Mg4SnSe5 (R-3m)

Mg4SnSe5 was derived from Pb4SnSe5 (R3m; itself made from Pb4SnS4Te by substitution) by replacing Pb by Mg.

The geometry is from r2SCAN (VASP, 450 eV cutoff) under symmetry constraints. Single-point runs followed with the hybrid HSE06 (VASP). Values from PBEsol (VASP) and the machine-learned potential MACE-MPA-0 follow a separate relaxation.

Computing times, on virtual CPUs of a shared Intel Xeon server
Method | k-points | One run
r2SCAN (VASP) | 9×9×9 | 5.9 min on 2 CPUs
PBEsol (VASP) | 9×9×9 | 3 min on 2 CPUs
HSE06 (VASP) | 5×5×5 | 21 min on 16 CPUs
MACE-MPA-0 | n/a | under 1 s on 1 CPU
One run is the wall time to compute the 10-atom cell from scratch, at fixed geometry with those k-points, plus any analysis of its bands, orbitals and charges, which differs between methods.

Property | r2SCAN | HSE06 | PBEsol | MACE-MPA-0
Band gap (eV) | 1.24 | 1.40 | 0.76 | n/a
Formation energy (eV/atom) | −1.218 | n/a | −1.075 | −1.057
Volume per atom (Å³) | 21.86 | n/a | 21.56 | 22.31
Bulk modulus (GPa) | n/a | n/a | n/a | 58
Harmonic-mean electron mass (m_e) | 0.288 | n/a | 0.268 | n/a
Harmonic-mean hole mass (m_e) | 0.68 | n/a | 0.61 | n/a

In r2SCAN the gap is indirect; the valence edge is mainly Se p and Sn s; the conduction edge is mainly Mg s and Sn p.

At 0 K, MACE-MPA-0 finds no imaginary vibration in a supercell of 40 atoms.

The crystal is trigonal (R-3m). Its primitive cell in fractional coordinates:
a, b, c = 3.935, 3.935, 16.458 Å; α, β, γ = 96.87°, 96.87°, 60°
Se 0.7027 0.7027 0.1082
Se 0.1 0.1 0.3
Se 0.4973 0.4973 0.4918
Se 0.8938 0.8938 0.6813
Se 0.3062 0.3062 0.9187
Sn 0.6 0.6 0.8
Mg 0.0041 0.0041 0.0122
Mg 0.4014 0.4014 0.2042
Mg 0.7986 0.7986 0.3958
Mg 0.1959 0.1959 0.5878

Mg has 6 Se at 2.74 to 2.76 Å; Sn has 6 Se at 2.98 Å.